Relaxed structures: C3H20N4O10

Hydrostatic pressure was applied to C3H20N4O10. The atoms and the lattice relaxed at each pressure.

C3H20N4O10 (Fmm2), relaxed in r2SCAN+D3(BJ):
{"group": "Fmm2", "cell": {"a": 6.975, "b": 15.755, "c": 10.495}, "sites": [["C", "4a", 0, 0, 0.0692], ["C", "8c", 0, 0.2241, 0.583], ["H", "8c", 0, 0.05, 0.6124], ["H", "8c", 0, 0.1548, 0.0552], ["H", "16e", 0.1582, 0.0758, 0.862], ["H", "16e", 0.1631, 0.169, 0.7842], ["H", "16e", 0.1662, 0.145, 0.3944], ["H", "16e", 0.1697, 0.0955, 0.2514], ["N", "16e", 0.2469, 0.1213, 0.8231], ["O", "4a", 0, 0, 0.6673], ["O", "4a", 0, 0, 0.9464], ["O", "8c", 0, 0.0704, 0.1308], ["O", "8c", 0, 0.1518, 0.5301], ["O", "8c", 0, 0.2094, 0.0037], ["O", "8c", 0, 0.2376, 0.7014]]}

C3H20N4O10 (Fmm2), relaxed in rVV10:
{"group": "Fmm2", "cell": {"a": 7.073, "b": 15.932, "c": 10.561}, "sites": [["C", "4a", 0, 0, 0.0698], ["C", "8c", 0, 0.2232, 0.5826], ["H", "8c", 0, 0.0501, 0.6096], ["H", "8c", 0, 0.1554, 0.056], ["H", "16e", 0.1583, 0.0752, 0.8626], ["H", "16e", 0.1634, 0.1683, 0.7846], ["H", "16e", 0.166, 0.144, 0.395], ["H", "16e", 0.1703, 0.0947, 0.2516], ["N", "16e", 0.2468, 0.1206, 0.8236], ["O", "4a", 0, 0, 0.6648], ["O", "4a", 0, 0, 0.9462], ["O", "8c", 0, 0.0704, 0.1317], ["O", "8c", 0, 0.1514, 0.5279], ["O", "8c", 0, 0.2097, 0.0037], ["O", "8c", 0, 0.2358, 0.7017]]}

C3H20N4O10 (Fmm2), relaxed in r2SCAN+D3(BJ)-ATM:
{"group": "Fmm2", "cell": {"a": 6.997, "b": 15.766, "c": 10.499}, "sites": [["C", "4a", 0, 0, 0.0694], ["C", "8c", 0, 0.224, 0.5829], ["H", "8c", 0, 0.0499, 0.6123], ["H", "8c", 0, 0.1548, 0.0555], ["H", "16e", 0.1583, 0.0758, 0.8621], ["H", "16e", 0.163, 0.1689, 0.7841], ["H", "16e", 0.1666, 0.145, 0.3943], ["H", "16e", 0.1701, 0.0955, 0.2515], ["N", "16e", 0.2467, 0.1213, 0.8231], ["O", "4a", 0, 0, 0.6672], ["O", "4a", 0, 0, 0.9467], ["O", "8c", 0, 0.0704, 0.131], ["O", "8c", 0, 0.152, 0.5297], ["O", "8c", 0, 0.2094, 0.0039], ["O", "8c", 0, 0.2373, 0.7014]]}

C3H20N4O10 (Fmm2), relaxed in HSE06+D3(BJ):
{"group": "Fmm2", "cell": {"a": 7.132, "b": 15.799, "c": 10.457}, "sites": [["C", "4a", 0, 0, 0.0719], ["C", "8c", 0, 0.2227, 0.5816], ["H", "8c", 0, 0.0498, 0.6059], ["H", "8c", 0, 0.1559, 0.0598], ["H", "16e", 0.1594, 0.0747, 0.8634], ["H", "16e", 0.1634, 0.1667, 0.7839], ["H", "16e", 0.1682, 0.1437, 0.3944], ["H", "16e", 0.1719, 0.0938, 0.2522], ["N", "16e", 0.2461, 0.1197, 0.8236], ["O", "4a", 0, 0, 0.6605], ["O", "4a", 0, 0, 0.9491], ["O", "8c", 0, 0.0699, 0.1337], ["O", "8c", 0, 0.1525, 0.5242], ["O", "8c", 0, 0.2093, 0.0069], ["O", "8c", 0, 0.2326, 0.7006]]}

C3H20N4O10 (Fmm2), at 1 GPa, relaxed in r2SCAN+D3(BJ):
{"group": "Fmm2", "cell": {"a": 6.813, "b": 15.66, "c": 10.469}, "sites": [["C", "4a", 0, 0, 0.0674], ["C", "8c", 0, 0.2244, 0.5838], ["H", "8c", 0, 0.0503, 0.6144], ["H", "8c", 0, 0.1544, 0.0529], ["H", "16e", 0.1573, 0.0757, 0.8613], ["H", "16e", 0.1632, 0.1702, 0.7847], ["H", "16e", 0.1635, 0.145, 0.3953], ["H", "16e", 0.1672, 0.0962, 0.2507], ["N", "16e", 0.2482, 0.1218, 0.8232], ["O", "4a", 0, 0, 0.6693], ["O", "4a", 0, 0, 0.9445], ["O", "8c", 0, 0.0708, 0.1288], ["O", "8c", 0, 0.1511, 0.533], ["O", "8c", 0, 0.2099, 0.0023], ["O", "8c", 0, 0.2397, 0.702]]}

C3H20N4O10 (Fmm2), at 1 GPa, relaxed in rVV10:
{"group": "Fmm2", "cell": {"a": 6.912, "b": 15.834, "c": 10.532}, "sites": [["C", "4a", 0, 0, 0.0681], ["C", "8c", 0, 0.2237, 0.5834], ["H", "8c", 0, 0.0505, 0.6116], ["H", "8c", 0, 0.1549, 0.0537], ["H", "16e", 0.1573, 0.0752, 0.8619], ["H", "16e", 0.1634, 0.1441, 0.3959], ["H", "16e", 0.1635, 0.1696, 0.7852], ["H", "16e", 0.1679, 0.0954, 0.2509], ["N", "16e", 0.248, 0.1211, 0.8236], ["O", "4a", 0, 0, 0.6669], ["O", "4a", 0, 0, 0.9443], ["O", "8c", 0, 0.0708, 0.1298], ["O", "8c", 0, 0.1507, 0.531], ["O", "8c", 0, 0.2101, 0.0022], ["O", "8c", 0, 0.2381, 0.7023]]}

C3H20N4O10 (Fmm2), at 1 GPa, relaxed in r2SCAN+D3(BJ)-ATM:
{"group": "Fmm2", "cell": {"a": 6.835, "b": 15.673, "c": 10.471}, "sites": [["C", "4a", 0, 0, 0.0677], ["C", "8c", 0, 0.2244, 0.5837], ["H", "8c", 0, 0.0503, 0.6142], ["H", "8c", 0, 0.1545, 0.0532], ["H", "16e", 0.1574, 0.0757, 0.8614], ["H", "16e", 0.1631, 0.1701, 0.7846], ["H", "16e", 0.1639, 0.145, 0.3952], ["H", "16e", 0.1676, 0.0961, 0.2508], ["N", "16e", 0.248, 0.1217, 0.8231], ["O", "4a", 0, 0, 0.6691], ["O", "4a", 0, 0, 0.9447], ["O", "8c", 0, 0.0708, 0.1291], ["O", "8c", 0, 0.1512, 0.5326], ["O", "8c", 0, 0.2099, 0.0025], ["O", "8c", 0, 0.2394, 0.702]]}

C3H20N4O10 (Fmm2), at 1 GPa, relaxed in HSE06+D3(BJ):
{"group": "Fmm2", "cell": {"a": 6.969, "b": 15.695, "c": 10.421}, "sites": [["C", "4a", 0, 0, 0.0699], ["C", "8c", 0, 0.2232, 0.5825], ["H", "8c", 0, 0.0502, 0.6082], ["H", "8c", 0, 0.1553, 0.0573], ["H", "16e", 0.1583, 0.0747, 0.8625], ["H", "16e", 0.1634, 0.1681, 0.7845], ["H", "16e", 0.1656, 0.1436, 0.3954], ["H", "16e", 0.1696, 0.0945, 0.2514], ["N", "16e", 0.2472, 0.1203, 0.8236], ["O", "4a", 0, 0, 0.6629], ["O", "4a", 0, 0, 0.9469], ["O", "8c", 0, 0.0703, 0.1317], ["O", "8c", 0, 0.1517, 0.5274], ["O", "8c", 0, 0.2096, 0.0052], ["O", "8c", 0, 0.235, 0.7015]]}

C3H20N4O10 (Fmm2), at 2 GPa, relaxed in r2SCAN+D3(BJ):
{"group": "Fmm2", "cell": {"a": 6.676, "b": 15.58, "c": 10.445}, "sites": [["C", "4a", 0, 0, 0.0661], ["C", "8c", 0, 0.2246, 0.5844], ["H", "8c", 0, 0.0506, 0.6159], ["H", "8c", 0, 0.1542, 0.051], ["H", "16e", 0.1564, 0.0757, 0.8608], ["H", "16e", 0.1613, 0.145, 0.3961], ["H", "16e", 0.1631, 0.1712, 0.7852], ["H", "16e", 0.1652, 0.0967, 0.2502], ["N", "16e", 0.2491, 0.1222, 0.8232], ["O", "4a", 0, 0, 0.6709], ["O", "4a", 0, 0, 0.9429], ["O", "8c", 0, 0.0712, 0.1272], ["O", "8c", 0, 0.1503, 0.5353], ["O", "8c", 0, 0.2104, 0.0011], ["O", "8c", 0, 0.2413, 0.7024]]}

C3H20N4O10 (Fmm2), at 2 GPa, relaxed in rVV10:
{"group": "Fmm2", "cell": {"a": 6.773, "b": 15.747, "c": 10.509}, "sites": [["C", "4a", 0, 0, 0.0667], ["C", "8c", 0, 0.224, 0.584], ["H", "8c", 0, 0.0508, 0.6134], ["H", "8c", 0, 0.1545, 0.0517], ["H", "16e", 0.1565, 0.0752, 0.8612], ["H", "16e", 0.1612, 0.1441, 0.3967], ["H", "16e", 0.1636, 0.1707, 0.7856], ["H", "16e", 0.1657, 0.096, 0.2503], ["N", "16e", 0.2491, 0.1216, 0.8236], ["O", "4a", 0, 0, 0.6687], ["O", "4a", 0, 0, 0.9428], ["O", "8c", 0, 0.0712, 0.1282], ["O", "8c", 0, 0.15, 0.5335], ["O", "8c", 0, 0.2105, 0.0009], ["O", "8c", 0, 0.2399, 0.7027]]}

C3H20N4O10 (Fmm2), at 2 GPa, relaxed in r2SCAN+D3(BJ)-ATM:
{"group": "Fmm2", "cell": {"a": 6.698, "b": 15.592, "c": 10.448}, "sites": [["C", "4a", 0, 0, 0.0663], ["C", "8c", 0, 0.2246, 0.5843], ["H", "8c", 0, 0.0506, 0.6157], ["H", "8c", 0, 0.1542, 0.0513], ["H", "16e", 0.1565, 0.0757, 0.8609], ["H", "16e", 0.1617, 0.145, 0.396], ["H", "16e", 0.1631, 0.1711, 0.7851], ["H", "16e", 0.1655, 0.0966, 0.2503], ["N", "16e", 0.249, 0.1221, 0.8232], ["O", "4a", 0, 0, 0.6707], ["O", "4a", 0, 0, 0.9432], ["O", "8c", 0, 0.0711, 0.1275], ["O", "8c", 0, 0.1505, 0.535], ["O", "8c", 0, 0.2103, 0.0013], ["O", "8c", 0, 0.2411, 0.7023]]}

C3H20N4O10 (Fmm2), at 2 GPa, relaxed in HSE06+D3(BJ):
{"group": "Fmm2", "cell": {"a": 6.824, "b": 15.611, "c": 10.395}, "sites": [["C", "4a", 0, 0, 0.0683], ["C", "8c", 0, 0.2237, 0.5833], ["H", "8c", 0, 0.0505, 0.6099], ["H", "8c", 0, 0.1549, 0.0552], ["H", "16e", 0.1574, 0.0746, 0.8617], ["H", "16e", 0.1633, 0.1437, 0.3962], ["H", "16e", 0.1634, 0.1693, 0.7851], ["H", "16e", 0.1674, 0.0952, 0.2507], ["N", "16e", 0.2482, 0.1207, 0.8236], ["O", "4a", 0, 0, 0.6647], ["O", "4a", 0, 0, 0.9451], ["O", "8c", 0, 0.0706, 0.1298], ["O", "8c", 0, 0.1511, 0.5302], ["O", "8c", 0, 0.2099, 0.0039], ["O", "8c", 0, 0.2371, 0.7021]]}

C3H20N4O10 (Fmm2), at 3 GPa, relaxed in r2SCAN+D3(BJ):
{"group": "Fmm2", "cell": {"a": 6.557, "b": 15.506, "c": 10.428}, "sites": [["C", "4a", 0, 0, 0.0651], ["C", "8c", 0, 0.2247, 0.5847], ["H", "8c", 0, 0.0509, 0.6173], ["H", "8c", 0, 0.1541, 0.0494], ["H", "16e", 0.1556, 0.0756, 0.8605], ["H", "16e", 0.1594, 0.145, 0.3967], ["H", "16e", 0.163, 0.172, 0.7855], ["H", "16e", 0.1634, 0.097, 0.2498], ["N", "16e", 0.2499, 0.1224, 0.8233], ["O", "4a", 0, 0, 0.6723], ["O", "4a", 0, 0, 0.9419], ["O", "8c", 0, 0.0715, 0.1261], ["O", "8c", 0, 0.1497, 0.5372], ["O", "8c", 0, 0.2109, 0], ["O", "8c", 0, 0.2426, 0.7025]]}

C3H20N4O10 (Fmm2), at 3 GPa, relaxed in rVV10:
{"group": "Fmm2", "cell": {"a": 6.65, "b": 15.673, "c": 10.491}, "sites": [["C", "4a", 0, 0, 0.0656], ["C", "8c", 0, 0.2243, 0.5845], ["H", "8c", 0, 0.051, 0.6148], ["H", "8c", 0, 0.1543, 0.05], ["H", "16e", 0.1557, 0.0752, 0.8608], ["H", "16e", 0.1593, 0.1441, 0.3973], ["H", "16e", 0.1635, 0.1716, 0.786], ["H", "16e", 0.1639, 0.0964, 0.2499], ["N", "16e", 0.2499, 0.1219, 0.8236], ["O", "4a", 0, 0, 0.6701], ["O", "4a", 0, 0, 0.9416], ["O", "8c", 0, 0.0715, 0.1269], ["O", "8c", 0, 0.1495, 0.5356], ["O", "8c", 0, 0.2109, 0.9999], ["O", "8c", 0, 0.2414, 0.703]]}

C3H20N4O10 (Fmm2), at 3 GPa, relaxed in r2SCAN+D3(BJ)-ATM:
{"group": "Fmm2", "cell": {"a": 6.58, "b": 15.517, "c": 10.428}, "sites": [["C", "4a", 0, 0, 0.0652], ["C", "8c", 0, 0.2247, 0.5847], ["H", "8c", 0, 0.0509, 0.6171], ["H", "8c", 0, 0.1541, 0.0497], ["H", "16e", 0.1557, 0.0756, 0.8605], ["H", "16e", 0.1598, 0.145, 0.3966], ["H", "16e", 0.163, 0.1719, 0.7854], ["H", "16e", 0.1637, 0.0969, 0.2499], ["N", "16e", 0.2498, 0.1224, 0.8232], ["O", "4a", 0, 0, 0.6721], ["O", "4a", 0, 0, 0.942], ["O", "8c", 0, 0.0714, 0.1263], ["O", "8c", 0, 0.1498, 0.5369], ["O", "8c", 0, 0.2108, 0.0002], ["O", "8c", 0, 0.2424, 0.7025]]}

C3H20N4O10 (Fmm2), at 3 GPa, relaxed in HSE06+D3(BJ):
{"group": "Fmm2", "cell": {"a": 6.7, "b": 15.526, "c": 10.373}, "sites": [["C", "4a", 0, 0, 0.067], ["C", "8c", 0, 0.2239, 0.5838], ["H", "8c", 0, 0.0508, 0.612], ["H", "8c", 0, 0.1546, 0.0532], ["H", "16e", 0.1566, 0.0746, 0.8611], ["H", "16e", 0.1613, 0.1436, 0.3969], ["H", "16e", 0.1636, 0.1703, 0.7855], ["H", "16e", 0.1654, 0.0956, 0.2502], ["N", "16e", 0.2492, 0.1211, 0.8236], ["O", "4a", 0, 0, 0.6668], ["O", "4a", 0, 0, 0.9436], ["O", "8c", 0, 0.071, 0.1284], ["O", "8c", 0, 0.1503, 0.5326], ["O", "8c", 0, 0.2104, 0.0026], ["O", "8c", 0, 0.2388, 0.7025]]}

C3H20N4O10 (Fmm2), at 4 GPa, relaxed in r2SCAN+D3(BJ):
{"group": "Fmm2", "cell": {"a": 6.458, "b": 15.437, "c": 10.408}, "sites": [["C", "4a", 0, 0, 0.0643], ["C", "8c", 0, 0.2248, 0.585], ["H", "8c", 0, 0.0511, 0.6184], ["H", "8c", 0, 0.154, 0.048], ["H", "16e", 0.1548, 0.0755, 0.8602], ["H", "16e", 0.1579, 0.145, 0.3972], ["H", "16e", 0.1619, 0.0972, 0.2495], ["H", "16e", 0.1629, 0.1726, 0.7857], ["N", "16e", 0.2494, 0.1226, 0.3233], ["O", "4a", 0, 0, 0.6736], ["O", "4a", 0, 0, 0.941], ["O", "8c", 0, 0.0718, 0.1251], ["O", "8c", 0, 0.149, 0.5387], ["O", "8c", 0, 0.2113, 0.999], ["O", "8c", 0, 0.2436, 0.7026]]}

C3H20N4O10 (Fmm2), at 4 GPa, relaxed in rVV10:
{"group": "Fmm2", "cell": {"a": 6.547, "b": 15.6, "c": 10.473}, "sites": [["C", "4a", 0, 0, 0.0647], ["C", "8c", 0, 0.2244, 0.5848], ["H", "8c", 0, 0.0513, 0.6161], ["H", "8c", 0, 0.1541, 0.0486], ["H", "16e", 0.155, 0.0751, 0.8604], ["H", "16e", 0.1577, 0.1442, 0.3979], ["H", "16e", 0.1624, 0.0968, 0.2495], ["H", "16e", 0.1635, 0.1724, 0.7863], ["N", "16e", 0.2494, 0.1222, 0.3236], ["O", "4a", 0, 0, 0.6715], ["O", "4a", 0, 0, 0.9407], ["O", "8c", 0, 0.0718, 0.1259], ["O", "8c", 0, 0.1489, 0.5372], ["O", "8c", 0, 0.2112, 0.9989], ["O", "8c", 0, 0.2426, 0.7031]]}

C3H20N4O10 (Fmm2), at 4 GPa, relaxed in r2SCAN+D3(BJ)-ATM:
{"group": "Fmm2", "cell": {"a": 6.478, "b": 15.449, "c": 10.409}, "sites": [["C", "4a", 0, 0, 0.0644], ["C", "8c", 0, 0.2248, 0.585], ["H", "8c", 0, 0.0511, 0.6182], ["H", "8c", 0, 0.154, 0.0483], ["H", "16e", 0.155, 0.0755, 0.8602], ["H", "16e", 0.1582, 0.145, 0.3971], ["H", "16e", 0.1621, 0.0972, 0.2496], ["H", "16e", 0.1629, 0.1726, 0.7857], ["N", "16e", 0.2496, 0.1226, 0.3233], ["O", "4a", 0, 0, 0.6733], ["O", "4a", 0, 0, 0.941], ["O", "8c", 0, 0.0717, 0.1252], ["O", "8c", 0, 0.1492, 0.5385], ["O", "8c", 0, 0.2112, 0.9992], ["O", "8c", 0, 0.2435, 0.7026]]}

C3H20N4O10 (Fmm2), at 4 GPa, relaxed in HSE06+D3(BJ):
{"group": "Fmm2", "cell": {"a": 6.586, "b": 15.469, "c": 10.344}, "sites": [["C", "4a", 0, 0, 0.0659], ["C", "8c", 0, 0.224, 0.5844], ["H", "8c", 0, 0.051, 0.6132], ["H", "8c", 0, 0.1546, 0.0515], ["H", "16e", 0.1558, 0.0745, 0.8606], ["H", "16e", 0.1594, 0.1435, 0.3976], ["H", "16e", 0.1636, 0.1711, 0.786], ["H", "16e", 0.1637, 0.096, 0.2496], ["N", "16e", 0.25, 0.1214, 0.8236], ["O", "4a", 0, 0, 0.6682], ["O", "4a", 0, 0, 0.9423], ["O", "8c", 0, 0.0712, 0.1271], ["O", "8c", 0, 0.1497, 0.5347], ["O", "8c", 0, 0.2109, 0.0015], ["O", "8c", 0, 0.2402, 0.7029]]}
